Computed properties of SnGe7O8 (Cm)

SnGe7O8 was derived from SnGe7Se8 (Cm; itself made from GeSe by substitution) by replacing Se by O.

How was it computed?
We optimised the atoms and lattice with plane-wave rVV10 in our DFT code, keeping the symmetry. We then ran the hybrid PBE0@PBE (GPAW) on the result.

Computing times, on virtual CPUs of a shared Intel Xeon (Granite Rapids) server
Method | k-points | One run
rVV10 (our DFT code) | 5×5×3 | 3.4 min on 1 CPU
r2SCAN+rVV10 (our DFT code) | 5×5×3 | 98 s on 1 CPU
PBE0@PBE (GPAW) | 3×3×2 | not given
One run is the wall time to compute the 16-atom cell from scratch, at fixed geometry with those k-points, plus any analysis of its bands, orbitals and charges, which differs between methods.

An atom moved by 1.1 Å as the cell relaxed, so its bonds may not be those that it was built with. The cell's proportions changed by 34% as it relaxed. The PBE0@PBE k-mesh misses a band edge, which was reached by a step of 0.23 eV along the rVV10 bands. The geometry comes from the rVV10 functional, which tends to make lattice constants too large, by up to about 3%.

Where are the atoms?
The crystal is monoclinic, Cm (No. 8), with a = 9.467 Å, b = 6.266 Å, c = 9.227 Å, β = 90.5°. Its sites are Ge 2a (0.759, 0, 0.869), 4b (0.491, 0.247, 0.130), 4b (0.007, 0.249, 0.640), 2a (0.259, 0, 0.867), 2a (0.242, 0, 0.356); O 2a (0.570, 0, 0.236), 4b (0.178, 0.250, 0.759), 4b (0.323, 0.239, 0.249), 2a (0.428, 0, 0.745), 2a (0.067, 0, 0.240), 2a (0.928, 0, 0.748); Sn 2a (0.747, 0, 0.383).

What is known of its stability?
At 0 K, rVV10 finds no imaginary vibration at the zone centre.

What does the calculation predict?
Property | Method and value
Band gap (eV) | rVV10 gives 1.27, PBE0@PBE gives 2.59
Formation energy (eV/atom) | rVV10 gives −1.299
Volume per atom (Å³) | rVV10 gives 17.10
Harmonic-mean electron mass (m_e) | rVV10 gives 0.436

In rVV10 the gap is indirect; the valence edge is mainly O p, Ge s and Ge p; the conduction edge is mainly Ge p and Sn p. r2SCAN+rVV10 in our DFT code disagrees on the harmonic-mean electron mass, giving 0.564 m_e.